Relaxed structures: MgZn2Te3

The amount of Al in MgZn2Te3 was varied, by putting it in place of one Mg atom (site 2 of 2) in cells of 36 and 24 atoms. In each cell the atoms and the lattice relaxed.

Al substituting for Mg (site 2 of 2) in MgZn2Te3 (Cm), 16.7% Al, relaxed in r2SCAN:
36
Lattice="-8.1566 -6.5958 -0.0373 -8.1566 6.5958 -0.0373 2.8452 0 -10.1257" pbc="T T T"
Te -0.233 -2.185 -9.96
Te -8.286 0 -10.04
Te -0.233 2.185 -9.96
Te -3.86 -4.416 -9.381
Te -3.968 0 -9.402
Te -3.86 4.416 -9.381
Zn -4.148 -2.242 -7.9
Zn -12.279 0 -7.921
Zn -4.148 2.242 -7.9
Zn -7.889 -4.408 -7.373
Zn -7.826 0 -7.387
Zn -7.889 4.408 -7.373
Te -6.518 -2.211 -6.662
Te -6.518 2.211 -6.662
Te 1.657 0 -6.62
Te -2.131 -2.197 -6.178
Te -10.24 0 -6.238
Te -2.131 2.197 -6.178
Mg -10.554 -2.185 -4.587
Mg -10.554 2.185 -4.587
Mg -2.391 0 -4.54
Zn -6.116 -2.185 -4.01
Zn -14.283 0 -4.042
Zn -6.116 2.185 -4.01
Te -4.839 -4.392 -3.207
Te -4.829 0 -3.195
Te -4.839 4.392 -3.207
Te -8.482 -2.121 -2.699
Te -0.315 0 -2.734
Te -8.482 2.121 -2.699
Mg -8.748 -4.403 -1.115
Al -8.737 0 -1.115
Mg -8.748 4.403 -1.115
Zn -12.543 -2.209 -0.606
Zn -4.439 0 -0.555
Zn -12.543 2.209 -0.606

Al substituting for Mg (site 2 of 2) in MgZn2Te3 (Cm), 16.7% Al, relaxed in PBEsol:
36
Lattice="-8.0868 -6.5586 -0.0488 -8.0868 6.5586 -0.0488 2.8064 0 -10.0643" pbc="T T T"
Te -8.241 0 -9.989
Te -0.261 -2.167 -9.898
Te -0.261 2.167 -9.898
Te -3.833 -4.396 -9.324
Te -3.957 0 -9.343
Te -3.833 4.396 -9.324
Zn -4.131 -2.235 -7.861
Zn -12.19 0 -7.89
Zn -4.131 2.235 -7.861
Zn -7.82 -4.385 -7.352
Zn -7.753 0 -7.364
Zn -7.82 4.385 -7.352
Te -6.479 -2.203 -6.627
Te 1.628 0 -6.578
Te -6.479 2.203 -6.627
Te -2.121 -2.182 -6.162
Te -10.155 0 -6.233
Te -2.121 2.182 -6.162
Mg -10.477 -2.173 -4.58
Mg -10.477 2.173 -4.58
Mg -2.381 0 -4.52
Zn -14.145 0 -4.051
Zn -6.055 -2.167 -3.999
Zn -6.055 2.167 -3.999
Te -4.817 -4.364 -3.183
Te -4.802 0 -3.17
Te -4.817 4.364 -3.183
Te -8.406 -2.105 -2.696
Te -0.303 0 -2.733
Te -8.406 2.105 -2.696
Mg -8.673 -4.385 -1.117
Al -8.666 0 -1.122
Mg -8.673 4.385 -1.117
Zn -12.427 -2.198 -0.622
Zn -4.411 0 -0.557
Zn -12.427 2.198 -0.622

Al substituting for Mg (site 2 of 2) in MgZn2Te3 (Cm), 25% Al, relaxed in r2SCAN:
24
Lattice="8.137 2.243 -0.0081 0.017 8.9075 -0.006 -2.8996 -4.4662 9.9985" pbc="T T T"
Te 5.163 4.452 0.112
Te 5.091 8.912 0.138
Te 1.386 2.239 0.733
Te 1.473 6.662 0.775
Zn 1.125 -0.02 2.181
Zn 1.148 4.471 2.234
Zn 5.609 4.461 2.782
Zn 5.572 8.919 2.757
Te 6.917 2.225 3.438
Te 6.916 6.697 3.453
Te 3.143 0.023 3.895
Te 3.192 4.436 3.92
Mg 2.846 2.218 5.522
Mg 2.882 6.698 5.477
Zn -0.837 -0.015 6.086
Zn -0.827 4.47 6.101
Te 0.44 -2.229 6.844
Te 0.405 2.223 6.846
Te 4.937 2.179 7.368
Te 4.939 6.75 7.371
Al 4.67 0.016 8.903
Mg 4.675 4.463 8.925
Zn 0.87 -2.246 9.477
Zn 0.894 2.227 9.473

Al substituting for Mg (site 2 of 2) in MgZn2Te3 (Cm), 25% Al, relaxed in PBEsol:
24
Lattice="8.1012 2.2225 0.0006 0.0292 8.7821 0.0021 -2.8837 -4.3983 9.9789" pbc="T T T"
Te 5.151 4.399 0.125
Te 5.077 8.79 0.156
Te 1.382 2.222 0.745
Te 1.476 6.564 0.787
Zn 1.118 -0.017 2.184
Zn 1.147 4.413 2.264
Zn 5.6 4.407 2.771
Zn 5.557 8.803 2.753
Te 6.898 2.195 3.44
Te 6.894 6.615 3.473
Te 3.133 0.033 3.87
Te 3.2 4.375 3.904
Mg 2.83 2.191 5.533
Mg 2.874 6.61 5.477
Zn -0.821 -0.015 6.058
Zn -0.814 4.418 6.089
Te 0.439 -2.195 6.849
Te 0.401 2.196 6.858
Te 4.938 2.155 7.345
Te 4.934 6.683 7.354
Al 4.665 0.038 8.907
Mg 4.666 4.414 8.925
Zn 0.857 -2.194 9.461
Zn 0.886 2.205 9.464
